Relaxed structures: InGaS3

A uniaxial stress strained InGaS3 along [0001]. Positive strain is tensile. The atoms and the rest of the lattice relaxed, so that the only stress is the imposed one.

InGaS3 (R-3), -1.5% uniaxial strain along [0001], relaxed in PBE:
{"group": "R-3", "cell": {"a": 6.446, "c": 17.177}, "sites": [["Ga", "6c", 0, 0, 0.3494], ["In", "6c", 0, 0, 0.1392], ["S", "18f", 0.0186, 0.7105, 0.2534]]}

InGaS3 (R-3), -0.75% uniaxial strain along [0001], relaxed in PBE:
{"group": "R-3", "cell": {"a": 6.434, "c": 17.308}, "sites": [["Ga", "6c", 0, 0, 0.3491], ["In", "6c", 0, 0, 0.1396], ["S", "18f", 0.0187, 0.7105, 0.2534]]}

InGaS3 (R-3), +0.75% uniaxial strain along [0001], relaxed in PBE:
{"group": "R-3", "cell": {"a": 6.412, "c": 17.569}, "sites": [["Ga", "6c", 0, 0, 0.3485], ["In", "6c", 0, 0, 0.1403], ["S", "18f", 0.0188, 0.3084, 0.2536]]}

InGaS3 (R-3), +1.5% uniaxial strain along [0001], relaxed in PBE:
{"group": "R-3", "cell": {"a": 6.401, "c": 17.7}, "sites": [["Ga", "6c", 0, 0, 0.3483], ["In", "6c", 0, 0, 0.1406], ["S", "18f", 0.0189, 0.7104, 0.2537]]}

InGaS3 (R-3), +1.5% uniaxial strain along [0001], other dimensions held, relaxed in PBE:
{"group": "R-3", "cell": {"a": 6.423, "c": 17.7}, "sites": [["Ga", "6c", 0, 0, 0.3483], ["In", "6c", 0, 0, 0.1406], ["S", "18f", 0.0187, 0.7104, 0.2537]]}
